Orthorhombic ZrRuSi4C6 from first principles

ZrRuSi4C6 was modelled from ZrMoSi4C6 (Pmm2; itself made from SiC by substitution) by replacing Mo by Ru.

Method
Structure relaxed by PBEsol in the program VASP. Also run on that structure: the hybrid HSE06 (VASP) and mTASK (VASP). Relaxed separately: the machine-learned potential MACE-MPA-0.

Computing times, on virtual CPUs of a shared Intel Xeon server
Method | k-points | One run
PBEsol (VASP) | 10×11×3 | not given
r2SCAN (Quantum ESPRESSO) | 10×11×3 | 3.5 min on 12 CPUs
mTASK (VASP) | 10×11×3 | not given
HSE06 (VASP) | 10×12×4 | not given
MACE-MPA-0 | n/a | 1.2 s on 1 CPU
PBEsol+DMFT (w2dynamics) | 12×12×2 | not given
One run is the wall time to compute the 12-atom cell from scratch, at fixed geometry with those k-points, plus any analysis of its bands, orbitals and charges, which differs between methods. HSE06 (VASP) takes its exact exchange from every second k-point along each axis. DMFT's k-points and times are for primitive cells, which can have fewer atoms, and one run covers its bands and all the iterations of its loop.

A machine-learned potential finds that this structure, once disturbed, distorts and gains at least 14 meV per atom. The formation energy's elemental references include diamond-cubic C. HSE06 tends to make a metal's bands too wide and its moments too large, so a GGA is often nearer to measurement. mTASK is a more strongly nonlocal form of the meta-GGA TASK, made for the gaps of low-dimensional materials. The density of states is a broadened average over interpolated bands, and can be 20% or more from the value at the Fermi level itself.

Structure
The crystal is orthorhombic (Pmm2). Its primitive cell in extended XYZ format, in Å:
12
Lattice="3.1826 0 0 0 3.1311 0 0 0 13.7909" pbc="T T T"
C 0 0 0.212
C 1.591 1.566 2.349
C 0 0 4.485
C 1.591 1.566 6.588
C 0 0 8.863
C 1.591 1.566 11.862
Si 1.591 0 3.426
Si 0 1.566 5.568
Si 1.591 0 12.92
Si 0 1.566 1.286
Zr 0 1.566 10.418
Ru 1.591 0 7.872

Stability
At 0 K, MACE-MPA-0 finds almost no stiffness against one strain. In PBEsol it is unstable against its elements.

Properties
Method | Formation energy (eV/atom) | Volume per atom (Å³) | Density of states within 0.4 eV of E_F (states/eV per atom)
PBEsol | 0.029 | 11.45 | 0.25
HSE06 | n/a | n/a | 0.15
MACE-MPA-0 | −0.045 | 11.53 | n/a
mTASK | n/a | n/a | 0.20

It has no band gap in PBEsol, and the states at the Fermi level are mainly Ru d and Zr d. It has none in HSE06 either. Dynamical mean-field theory (PBEsol+DMFT in w2dynamics; U = 4.7 eV and J = 0.62 eV on Ru d) describes the paramagnet at 600 K. Such results depend on U and J. The paramagnet is a Fermi liquid. It has a mass enhancement of 1.1 and no large unscreened d moment.